K2NaV3O9 (Pm)

The starting structure is that of K2NaNb3O9 (Pm), with Nb replaced by V.

Method
VASP relaxed the atoms and the lattice in PBE+U, with PBE PAW potentials (O, Na_pv, K_sv, V_pv), a 520 eV cutoff, Gaussian smearing of 0.05 eV, U = 3.25 eV on V d and 3×7×2 k-points along the computed cell's own vectors. r2SCAN was run once at that geometry, with no U, from the same starting spins. The spins are collinear and spin–orbit coupling is left out, so no moment has an orbital part. An atom's moment is the part within a sphere round it, so the atoms' moments needn't add up to the cell's.

Computing times, on virtual CPUs of a shared server
Method | k-points | Work | Runs | Total CPU time
PBE+U (VASP) | 3×7×2 | 1 cell of 30 atoms, relaxed | 4 | 6.9 h
r2SCAN (VASP) | 3×7×2 | 1 cell of 30 atoms, fixed geometry | 1 | 3.3 h
A total includes any relaxation, mostly from another method's geometry, and further runs for band edges, spin states, other properties or references, whose cells and meshes can differ.

The atoms moved far, or the cell changed much in shape, as it relaxed. So its bonds may not be those of the starting structure. The PBE+U formation energy is against the pure elements, each relaxed by the same method but with no U on V. It includes the fitted corrections of Wang et al. (2021) that the Materials Project uses: −0.687 eV for each O and −1.700 eV for each V. In a test on known compounds, such values lay typically 0.05 eV per atom from measured enthalpies, and over 0.18 in one case of ten. It doesn't show whether the crystal is stable against other compounds.

Results
Property | Method and value
Net spin moment of the 30-atom cell | PBE+U gives 0.00 μB, r2SCAN gives 0.00 μB
Formation energy | PBE+U gives −2.346 eV/atom
Volume | PBE+U gives 14.74 Å³ per atom

In PBE+U the state given has no atom with a moment of 0.1 μB or more, and a gap at the computed k-points. Its spins started with sizes of 3 μB on V. The crystal was first relaxed from a start with parallel spins, and two other patterns of signs were then tried at that geometry. Both ended with much the same moments as the first. An order that wasn't tried may lie lower. The relaxation kept the symmetry of the atoms and their starting spins. Any distortions of under 0.02 Å were then averaged out.

Structure
The crystal is monoclinic (Pm). Its 30-atom cell in JSON:
{"lattice_angstrom": [[9.147, 0.0, 0.1092], [0.0, 3.3395, 0.0], [-4.2958, 0.0, 14.4214]], "species": ["O", "O", "O", "O", "O", "O", "O", "O", "O", "O", "O", "O", "O", "O", "O", "O", "O", "O", "Na", "Na", "K", "K", "K", "K", "V", "V", "V", "V", "V", "V"], "fractional": [[0.2821, 0.5, 0.5283], [0.6584, 0.5, 0.1858], [0.9871, 0.5, 0.8614], [0.9332, 0.5, 0.3539], [0.2792, 0.5, 0.027], [0.6179, 0.5, 0.6918], [0.1742, 0.0, 0.3339], [0.519, 0.0, 0.0057], [0.8647, 0.0, 0.689], [0.0079, 0.5, 0.1926], [0.3508, 0.5, 0.8651], [0.7217, 0.5, 0.5409], [0.4619, 0.5, 0.2925], [0.7884, 0.5, 0.9669], [0.113, 0.5, 0.6493], [0.0322, 0.0, 0.0219], [0.3617, 0.0, 0.6883], [0.7008, 0.0, 0.3488], [0.7888, 0.0, 0.1101], [0.1268, 0.0, 0.7904], [0.4711, 0.0, 0.4554], [0.616, 0.0, 0.8336], [0.9537, 0.0, 0.5025], [0.2832, 0.0, 0.168], [0.6495, 0.5, 0.2958], [0.9759, 0.5, 0.9708], [0.2941, 0.5, 0.6414], [0.0797, 0.5, 0.3076], [0.4251, 0.5, 0.9804], [0.7766, 0.5, 0.6574]]}

Spin moments in μB, in the same order of atoms:
PBE+U: 0.00 0.00 0.00 0.00 0.00 0.00 0.00 0.00 0.00 0.00 0.00 0.00 0.00 0.00 0.00 0.00 0.00 0.00 0.00 0.00 0.00 0.00 0.00 0.00 0.00 0.00 0.00 0.00 0.00 0.00
r2SCAN: 0.00 0.00 0.00 0.00 0.00 0.00 0.00 0.00 0.00 0.00 0.00 0.00 0.00 0.00 0.00 0.00 0.00 0.00 0.00 0.00 0.00 0.00 0.00 0.00 0.00 0.00 0.00 0.00 0.00 0.00